Relaxed structures: In2Ga3As4Sb

In In2Ga3As4Sb, one In atom in 6 was replaced by Mg, Zn or Hg. All runs used one cell of 30 atoms, in which the atoms and the lattice relaxed.

In2Ga3As4Sb (F222), relaxed in r2SCAN (our DFT code):
{"group": "F222", "cell": {"a": 5.918, "b": 5.919, "c": 29.86}, "sites": [["As", "8h", 0.25, 0.25, 0.1366], ["As", "8h", 0.25, 0.25, 0.5456], ["Ga", "4b", 0, 0, 0.5], ["Ga", "8g", 0, 0, 0.0913], ["In", "8g", 0, 0, 0.3102], ["Sb", "4d", 0.25, 0.25, 0.75]]}

In2Ga3As4Sb (F222), relaxed in PBEsol (our DFT code):
{"group": "F222", "cell": {"a": 5.903, "b": 5.905, "c": 29.768}, "sites": [["As", "8h", 0.25, 0.25, 0.1368], ["As", "8h", 0.25, 0.25, 0.5457], ["Ga", "4b", 0, 0, 0.5], ["Ga", "8g", 0, 0, 0.0914], ["In", "8g", 0, 0, 0.3101], ["Sb", "4d", 0.25, 0.25, 0.75]]}

In2Ga3As4Sb (F222), relaxed in BEEF-vdW (VASP):
{"group": "F222", "cell": {"a": 6.037, "b": 6.039, "c": 30.479}, "sites": [["As", "8h", 0.25, 0.25, 0.1369], ["As", "8h", 0.25, 0.25, 0.5457], ["Ga", "4b", 0, 0, 0.5], ["Ga", "8g", 0, 0, 0.0915], ["In", "8g", 0, 0, 0.31], ["Sb", "4d", 0.25, 0.25, 0.75]]}

In2Ga3As4Sb (F222), relaxed in HSE06 (our DFT code):
{"group": "F222", "cell": {"a": 5.927, "b": 5.928, "c": 29.88}, "sites": [["As", "8h", 0.25, 0.25, 0.1371], ["As", "8h", 0.25, 0.25, 0.5458], ["Ga", "4b", 0, 0, 0.5], ["Ga", "8g", 0, 0, 0.0916], ["In", "8g", 0, 0, 0.3099], ["Sb", "4d", 0.25, 0.25, 0.75]]}

Mg substituting for In in In2Ga3As4Sb (F222), 1 in 6, relaxed in r2SCAN (our DFT code):
30
Lattice="-4.1243 4.1499 0 -4.1204 -8.2958 0 2.0622 -2.0749 15.1708" pbc="T T T"
As -6.183 -4.147 1.372
As -2.054 -4.147 1.375
As -2.067 0 1.375
Ga -4.121 -4.145 2.747
Ga -0.001 -0.002 2.747
Ga -4.123 0.001 2.761
As -4.121 -6.222 4.119
As -4.131 -2.078 4.129
As -4.115 2.081 4.129
In -6.168 -6.232 5.742
In -2.074 -6.211 5.742
In -2.061 -2.074 5.727
Sb -6.183 -4.147 7.607
Sb -1.941 -4.14 7.578
Sb -2.181 -0.008 7.578
In -4.055 -4.123 9.438
In -0.066 -0.024 9.438
Mg -4.123 0.001 9.551
As -4.121 -6.222 11.019
As -4.109 -2.06 11.039
As -0.012 -2.087 11.039
Ga -6.204 -6.196 12.398
Ga -2.038 -6.247 12.398
Ga -2.061 -2.074 12.414
As -2.059 -8.296 13.801
As -2.054 -4.159 13.781
As -2.068 0.012 13.781
Ga -4.112 -4.146 15.163
Ga 0.001 -4.149 15.163
Ga -0.01 -0.001 15.163

Mg substituting for In in In2Ga3As4Sb (F222), 1 in 6, relaxed in PBEsol (our DFT code):
30
Lattice="-4.1093 4.1388 0 -4.1037 -8.272 0 2.0546 -2.0694 15.1461" pbc="T T T"
As -6.159 -4.134 1.37
As -2.044 -4.135 1.375
As -2.062 0 1.375
Ga -4.104 -4.134 2.745
Ga -0.001 -0.001 2.745
Ga -4.107 0.002 2.763
As -4.105 -6.204 4.117
As -4.118 -2.074 4.125
As -4.097 2.078 4.125
In -6.143 -6.209 5.738
In -2.066 -6.198 5.738
In -2.053 -2.068 5.714
Sb -6.159 -4.134 7.599
Sb -1.91 -4.126 7.559
Sb -2.196 -0.009 7.559
In -4.025 -4.113 9.408
In -0.08 -0.022 9.408
Mg -4.107 0.002 9.557
As -4.105 -6.204 10.989
As -4.091 -2.067 11.022
As -0.014 -2.068 11.022
Ga -6.175 -6.172 12.374
Ga -2.034 -6.235 12.374
Ga -2.053 -2.068 12.399
As -2.05 -8.273 13.781
As -2.044 -4.151 13.755
As -2.062 0.016 13.755
Ga -4.093 -4.133 15.14
Ga 0.002 -4.137 15.14
Ga -0.012 -0.002 15.14

Mg substituting for In in In2Ga3As4Sb (F222), 1 in 6, relaxed in BEEF-vdW (VASP):
30
Lattice="-4.2071 4.2316 0 -4.2008 -8.4569 0 2.1036 -2.1158 15.4758" pbc="T T T"
As -6.305 -4.226 1.397
As -2.094 -4.227 1.407
As -2.109 0 1.407
Ga -4.205 -4.224 2.804
Ga -4.205 0.002 2.827
Ga 0.002 -0.004 2.804
As -4.202 -6.342 4.208
As -4.212 -2.12 4.222
As -4.198 2.124 4.222
In -6.288 -6.356 5.862
In -2.116 -6.329 5.862
In -2.101 -2.114 5.851
Sb -1.962 -4.221 7.74
Sb -2.241 -0.007 7.74
Sb -6.305 -4.226 7.76
In -4.133 -4.205 9.622
In -0.069 -0.022 9.622
Mg -4.205 0.002 9.752
As -4.202 -6.342 11.235
As -4.19 -2.094 11.246
As -0.013 -2.134 11.246
Ga -2.074 -6.369 12.64
Ga -2.129 2.142 12.64
Ga -2.101 -2.114 12.654
As -2.098 -8.458 14.074
As -2.093 -4.239 14.054
As -2.109 0.011 14.054
Ga -4.193 -4.224 15.466
Ga 0.002 -4.23 15.469
Ga -0.01 -0.004 15.466

Mg substituting for In in In2Ga3As4Sb (F222), 1 in 6, relaxed in HSE06 (our DFT code):
30
Lattice="-4.1009 4.1888 0 -4.094 -8.3706 0 2.0505 -2.0944 15.1863" pbc="T T T"
Ga -6.134 -2.09 0.001
Ga -2.048 -2.092 0.002
Ga -2.063 2.094 0.001
As -6.146 -4.183 1.373
As -2.04 -4.186 1.376
As -2.056 0.002 1.376
Ga -4.096 -8.367 2.765
Ga -4.095 -4.187 2.765
Ga -4.099 0.002 2.78
As -4.095 -6.277 4.136
As -4.103 -2.102 4.133
As -4.094 2.106 4.133
In -2.048 -2.092 5.744
In -6.14 -6.279 5.762
In -2.051 -6.276 5.762
Sb -1.895 -4.178 7.546
Sb -2.201 -0.006 7.546
Sb -6.146 -4.183 7.587
In -4.016 -4.162 9.448
In -0.08 -0.022 9.448
Mg -4.099 0.002 9.603
As -4.095 -6.277 11.008
As -4.082 -2.092 11.038
As -0.014 -2.092 11.038
Ga -2.027 -6.31 12.411
Ga -6.163 -6.245 12.411
Ga -2.048 -2.092 12.434
As -2.045 -8.372 13.812
As -2.039 -4.2 13.787
As -2.058 0.016 13.787

Zn substituting for In in In2Ga3As4Sb (F222), 1 in 6, relaxed in r2SCAN (our DFT code):
30
Lattice="-4.1237 4.134 0 -4.1211 -8.2653 0 2.0618 -2.067 15.0503" pbc="T T T"
As -6.183 -4.132 1.36
As -2.062 -4.136 1.365
As -2.06 0.004 1.365
Ga -4.116 -8.266 2.74
Ga -4.127 -4.131 2.74
Ga -4.123 0.001 2.745
As -4.122 -6.199 4.119
As -4.113 -2.07 4.121
As -4.133 2.072 4.121
In -2.058 -6.148 5.721
In -2.064 2.016 5.721
In -2.061 -2.066 5.755
Sb -6.183 -4.132 7.527
Sb -1.879 -4.127 7.625
Sb -2.243 -0.005 7.625
In -4.073 -4.098 9.353
In -0.049 -0.034 9.353
Zn -4.123 0.001 9.478
As -4.122 -6.199 10.921
As -0.006 -2.154 10.873
As -4.116 -1.979 10.873
Ga -2.032 -6.198 12.269
Ga -2.061 -2.066 12.256
Ga -2.09 2.066 12.269
As -2.06 -8.266 13.649
As -2.062 -4.13 13.652
As -2.06 -0.003 13.652
Ga -4.121 -8.263 15.027
Ga -4.122 -4.134 15.027
Ga 0.001 -4.133 15.03

Zn substituting for In in In2Ga3As4Sb (F222), 1 in 6, relaxed in PBEsol (our DFT code):
30
Lattice="-4.1122 4.1215 0 -4.1069 -8.2376 0 2.0561 -2.0607 15.018" pbc="T T T"
As -6.164 -4.117 1.358
As -2.054 -4.123 1.364
As -2.054 0.005 1.364
Ga -4.101 -8.238 2.737
Ga -4.114 -4.118 2.737
Ga -4.11 0.002 2.745
As -4.108 -6.178 4.117
As -4.098 -2.064 4.119
As -4.123 2.068 4.119
In -2.049 -6.125 5.712
In -2.054 -2.059 5.749
In -2.06 2.007 5.712
Sb -6.164 -4.117 7.51
Sb -1.851 -4.114 7.613
Sb -2.257 -0.004 7.613
In -4.054 -4.087 9.321
In -0.055 -0.031 9.321
Zn -4.11 0.002 9.471
As -0.007 -2.143 10.842
As -4.102 -1.975 10.842
As -4.108 -6.178 10.889
Ga -2.025 -6.18 12.237
Ga -2.054 -2.059 12.227
Ga -2.084 2.062 12.237
As -2.052 -8.239 13.617
As -2.054 -4.117 13.619
As -2.054 -0.001 13.619
Ga -4.108 -4.12 14.994
Ga 0.002 -4.12 14.999
Ga -0.001 0.002 14.994

Zn substituting for In in In2Ga3As4Sb (F222), 1 in 6, relaxed in BEEF-vdW (VASP):
30
Lattice="-4.2061 4.2171 0 -4.2013 -8.4294 0 2.103 -2.1085 15.3716" pbc="T T T"
As -6.305 -4.213 1.386
As -2.101 -4.218 1.397
As -2.102 0.004 1.397
Ga -4.193 -8.432 2.798
Ga -4.211 -4.211 2.798
Ga -4.204 0.002 2.812
As -4.202 -6.322 4.207
As -4.195 -2.113 4.215
As -4.214 2.116 4.215
In -2.1 -6.271 5.841
In -2.103 2.057 5.841
In -2.101 -2.107 5.877
Sb -6.305 -4.213 7.684
Sb -1.897 -4.21 7.783
Sb -2.306 -0.004 7.783
In -4.146 -4.184 9.538
In -0.057 -0.03 9.538
Zn -4.204 0.002 9.709
As -4.202 -6.322 11.145
As -0.008 -2.182 11.105
As -4.195 -2.032 11.105
Ga -2.072 -6.324 12.528
Ga -2.101 -2.107 12.523
Ga -2.13 2.11 12.528
As -2.099 -8.43 13.94
As -2.101 -4.214 13.943
As -2.102 0 13.943
Ga -4.204 -4.212 15.348
Ga 0.001 -0.002 15.348
Ga 0.002 -4.215 15.355

Zn substituting for In in In2Ga3As4Sb (F222), 1 in 6, relaxed in HSE06 (our DFT code):
30
Lattice="-4.1178 4.1538 0 -4.1128 -8.3026 0 2.0589 -2.0769 15.0853" pbc="T T T"
As -2.056 -4.155 1.37
As -6.173 -4.15 1.366
As -2.058 0.005 1.37
Ga -4.109 -8.301 2.754
Ga -4.118 -4.152 2.754
Ga -4.116 0.002 2.763
As -4.114 -6.227 4.138
As -4.107 -2.082 4.135
As -4.125 2.086 4.135
In -2.051 -6.187 5.741
In -2.063 2.036 5.741
In -2.057 -2.075 5.768
Sb -6.173 -4.15 7.539
Sb -1.86 -4.147 7.614
Sb -2.255 -0.004 7.614
In -4.053 -4.12 9.367
In -0.061 -0.031 9.367
Zn -4.116 0.002 9.527
As -4.114 -6.227 10.927
As -0.008 -2.144 10.895
As -4.106 -2.007 10.895
Ga -2.03 -6.233 12.296
Ga -2.057 -2.075 12.291
Ga -2.085 2.083 12.296
As -2.055 -8.303 13.682
As -2.056 -4.152 13.679
As -2.059 0.002 13.679
Ga -4.111 -4.152 15.067
Ga 0.002 -4.152 15.071
Ga -0.003 0.002 15.067

Hg substituting for In in In2Ga3As4Sb (F222), 1 in 6, relaxed in r2SCAN (our DFT code):
30
Lattice="-4.1354 4.1591 0 -4.1304 -8.3132 0 2.0677 -2.0795 15.152" pbc="T T T"
As -6.199 -4.155 1.369
As -2.059 -4.156 1.373
As -2.073 0 1.373
Ga -4.132 -4.155 2.744
Ga -0.001 0 2.744
Ga -4.134 0.002 2.756
As -4.131 -6.234 4.115
As -4.139 -2.082 4.12
As -4.128 2.085 4.12
In -2.073 -6.222 5.732
In -2.066 -2.078 5.72
In -2.059 2.066 5.732
Sb -6.199 -4.155 7.583
Sb -1.977 -4.147 7.574
Sb -2.155 -0.008 7.574
In -4.08 -4.146 9.413
In -0.052 -0.01 9.413
Hg -4.134 0.002 9.533
As -4.131 -6.234 11.008
As -4.124 -2.1 11.036
As -0.008 -2.056 11.036
Ga -2.054 -6.255 12.389
Ga -6.209 -6.214 12.389
Ga -2.066 -2.078 12.403
As -2.064 -8.314 13.785
As -2.058 -4.167 13.765
As -2.074 0.011 13.765
Ga -4.123 -4.154 15.147
Ga 0.002 -4.157 15.148
Ga -0.009 -0.001 15.147

Hg substituting for In in In2Ga3As4Sb (F222), 1 in 6, relaxed in PBEsol (our DFT code):
30
Lattice="-4.1233 4.1445 0 -4.1173 -8.2831 0 2.0616 -2.0723 15.1202" pbc="T T T"
As -6.18 -4.14 1.366
As -2.052 -4.141 1.372
As -2.067 0 1.372
Ga -4.119 -4.141 2.741
Ga 0 0.001 2.741
Ga -4.121 0.002 2.756
As -4.118 -6.212 4.112
As -4.127 -2.076 4.117
As -4.116 2.08 4.117
In -2.066 -6.196 5.723
In -2.06 -2.07 5.711
In -2.054 2.055 5.723
Sb -6.18 -4.14 7.567
Sb -1.946 -4.131 7.566
Sb -2.173 -0.01 7.566
In -4.061 -4.135 9.38
In -0.058 -0.005 9.38
Hg -4.121 0.002 9.534
As -4.118 -6.212 10.977
As -4.11 -2.098 11.005
As -0.009 -2.043 11.005
Ga -6.188 -6.189 12.358
Ga -2.049 -6.235 12.358
Ga -2.06 -2.07 12.375
As -2.05 -4.154 13.732
As -2.069 0.013 13.732
As -2.057 -8.284 13.755
Ga -4.109 -4.139 15.114
Ga 0.002 -4.143 15.117
Ga -0.011 -0.002 15.114

Hg substituting for In in In2Ga3As4Sb (F222), 1 in 6, relaxed in BEEF-vdW (VASP):
30
Lattice="-4.2173 4.2428 0 -4.2113 -8.4797 0 2.1086 -2.1214 15.4924" pbc="T T T"
Ga -2.107 -2.119 -0.001
As -6.321 -4.238 1.396
As -2.098 -4.238 1.407
As -2.115 -0.001 1.407
Ga -4.215 -4.238 2.803
Ga -4.215 0.002 2.826
Ga 0.002 -0.001 2.803
As -4.212 -6.359 4.207
As -4.223 -2.126 4.216
As -4.207 2.13 4.216
In -2.107 -2.119 5.841
In -2.117 -6.343 5.858
In -2.096 2.104 5.858
Sb -6.321 -4.238 7.748
Sb -1.989 -4.228 7.738
Sb -2.224 -0.011 7.738
In -4.15 -4.237 9.605
In -0.063 -0.002 9.605
Hg -4.215 0.002 9.795
As -4.212 -6.359 11.244
As -4.203 -2.168 11.289
As -0.01 -2.071 11.289
Ga -2.098 -6.386 12.666
Ga -6.326 -6.332 12.666
Ga -2.107 -2.119 12.691
As -2.104 -8.481 14.098
As -2.096 -4.254 14.075
As -2.117 0.015 14.075
Ga -4.203 -4.234 15.488
Ga -0.01 -0.005 15.488

Hg substituting for In in In2Ga3As4Sb (F222), 1 in 6, relaxed in HSE06 (our DFT code):
30
Lattice="-4.118 4.194 0 -4.1105 -8.3805 0 2.059 -2.097 15.1546" pbc="T T T"
Ga -6.161 -2.092 0.001
Ga -2.056 -2.094 0.003
Ga -2.07 2.097 0.001
As -6.171 -4.188 1.371
As -2.049 -4.191 1.374
As -2.064 0.002 1.374
Ga -4.112 -8.377 2.76
Ga -4.111 -4.192 2.76
Ga -4.115 0.002 2.773
As -4.112 -6.285 4.13
As -4.119 -2.102 4.126
As -4.112 2.107 4.126
In -2.056 -6.281 5.749
In -2.056 -2.095 5.735
In -2.057 2.092 5.749
Sb -1.95 -4.184 7.541
Sb -2.163 -0.005 7.541
Sb -6.171 -4.188 7.565
In -4.049 -4.184 9.417
In -0.064 -0.005 9.417
Hg -4.115 0.002 9.559
As -4.112 -6.285 10.992
As -4.103 -2.123 11.019
As -0.01 -2.066 11.019
Ga -6.181 -6.26 12.389
Ga -2.043 -6.31 12.389
Ga -2.056 -2.095 12.405
As -2.053 -8.382 13.782
As -2.047 -4.203 13.759
As -2.066 0.014 13.759
